Relaxed structures: MoAl12

One point defect at a time was put into MoAl12: Al vacancy; Al interstitial; B interstitial. The perfect cell has 26 atoms. Its lattice was held, and the atoms relaxed.

A neutral Al vacancy in MoAl12 (Im-3), 26-atom cell, relaxed in PBE (VASP):
25
Lattice="0 7.5839 0 7.5839 0 0 0 0 -7.5839" pbc="T T T"
Al 2.307 0.031 -6.215
Al 5.229 7.573 -6.169
Al 3.87 2.382 -6.148
Al 3.755 5.196 -6.125
Al 0.013 1.408 -5.279
Al 1.437 3.796 -5.212
Al 6.135 3.801 -5.195
Al 7.56 6.171 -5.249
Al 5.208 1.43 -3.792
Al 2.364 1.452 -3.792
Mo 3.769 3.775 -3.792
Al 2.371 6.14 -3.792
Al 5.194 6.111 -3.792
Al 1.437 3.796 -2.372
Al 6.135 3.801 -2.389
Al 0.013 1.408 -2.305
Al 7.56 6.171 -2.335
Al 3.755 5.196 -1.459
Al 2.307 0.031 -1.369
Al 3.87 2.382 -1.436
Al 5.229 7.573 -1.415
Al 6.411 2.396 0
Al 1.366 5.224 0
Al 6.143 5.25 0
Mo 7.535 7.552 0

A neutral Al interstitial in MoAl12 (Im-3), 26-atom cell, relaxed in PBE (VASP):
{"group": "Pmm2", "cell": {"a": 7.584, "b": 7.584, "c": 7.584}, "sites": [["Al", "1a", 0, 0, 0.543], ["Al", "2e", 0.202, 0, 0.2757], ["Al", "2e", 0.2512, 0, 0.7379], ["Al", "2f", 0.3018, 0.5, 0.8008], ["Al", "2f", 0.3082, 0.5, 0.1942], ["Al", "2g", 0, 0.3015, 0.8013], ["Al", "2g", 0, 0.3069, 0.1823], ["Al", "2h", 0.5, 0.1926, 0.3107], ["Al", "2h", 0.5, 0.2198, 0.6909], ["Al", "4i", 0.1943, 0.3073, 0.4932], ["Al", "4i", 0.3071, 0.205, 0.0042], ["Mo", "1a", 0, 0, 0.9876], ["Mo", "1d", 0.5, 0.5, 0.4923]]}

A neutral B interstitial in MoAl12 (Im-3), 26-atom cell, relaxed in PBE (VASP):
{"group": "Pmm2", "cell": {"a": 7.584, "b": 7.584, "c": 7.584}, "sites": [["Al", "2e", 0.1908, 0, 0.3021], ["Al", "2e", 0.1923, 0, 0.6847], ["Al", "2f", 0.3065, 0.5, 0.8008], ["Al", "2f", 0.3099, 0.5, 0.1901], ["Al", "2g", 0, 0.2812, 0.8217], ["Al", "2g", 0, 0.3063, 0.1911], ["Al", "2h", 0.5, 0.1943, 0.3078], ["Al", "2h", 0.5, 0.1945, 0.6856], ["Al", "4i", 0.1942, 0.3151, 0.4956], ["Al", "4i", 0.3118, 0.1886, 0.9992], ["B", "1b", 0, 0.5, 0.6541], ["Mo", "1a", 0, 0, 0.0027], ["Mo", "1d", 0.5, 0.5, 0.4979]]}
